Tetragonal HfTiMnPd from first principles

This crystal was modelled from HfTiMnRh (P4mm) by replacing Rh by Pd.

Structure relaxed by r2SCAN in our DFT code. Relaxed separately: the hybrid HSE06 (our DFT code), PBEsol (our DFT code) and the machine-learned potential MACE-MPA-0.

Computing times, on virtual CPUs of a shared AMD EPYC server
Method | k-points | One run
r2SCAN (our DFT code) | 12×12×6 | 63 s on 1 CPU
PBEsol (our DFT code) | 12×12×6 | 36 s on 1 CPU
r2SCAN+rVV10 (VASP) | 12×12×6 | not given
MS-PBEl (VASP) | 12×12×6 | not given
HSE06 (our DFT code) | 10×10×5 | 44 s on 4 CPUs
MACE-MPA-0 | n/a | under 1 s on 1 CPU
One run is the wall time to compute the 4-atom cell from scratch, at fixed geometry with those k-points, plus any analysis of its bands, orbitals and charges, which differs between methods.

The properties listed below are for a state with no moment on Mn. The formation energy's elemental references include antiferromagnetic fcc Mn. The Fermi velocity is from interpolated bands, which at times puts it 10 to 20% too low. HSE06 tends to make a metal's bands too wide and its moments too large, so a GGA is often nearer to measurement. The density of states is a broadened average over interpolated bands, and can be 20% or more from the value at the Fermi level itself.

Property | Method and value
Formation energy (eV/atom) | r2SCAN gives −0.382, HSE06 gives −0.154, PBEsol gives −0.467, MACE-MPA-0 gives −0.475
Volume per atom (Å³) | r2SCAN gives 15.49, HSE06 gives 15.55, PBEsol gives 15.13, MACE-MPA-0 gives 15.69
Bulk modulus (GPa) | HSE06 gives 173, PBEsol gives 178, MACE-MPA-0 gives 118
Density of states at E_F (states/eV per atom) | r2SCAN gives 0.61, HSE06 gives 0.50, PBEsol gives 0.67
Shear modulus (GPa) | HSE06 gives 71, MACE-MPA-0 gives 38
Debye temperature from elasticity (K) | HSE06 gives 351, MACE-MPA-0 gives 258
Highest phonon at Γ (cm⁻¹) | r2SCAN gives 307, HSE06 gives 317, PBEsol gives 301, MACE-MPA-0 gives 247
Mean Fermi velocity (10⁵ m/s) | r2SCAN gives 4.3, HSE06 gives 4.6, PBEsol gives 4.0

It has no band gap in r2SCAN. It has none in HSE06 either.

At 0 K, r2SCAN finds no imaginary vibration at the zone centre.

The crystal is tetragonal, P4mm (No. 99), with a = 3.104 Å, c = 6.431 Å. Its sites are Ti 1a (0, 0, 0.466); Mn 1b (1/2, 1/2, 0.254); Pd 1b (1/2, 1/2, 0.724); Hf 1a (0, 0, 0.009).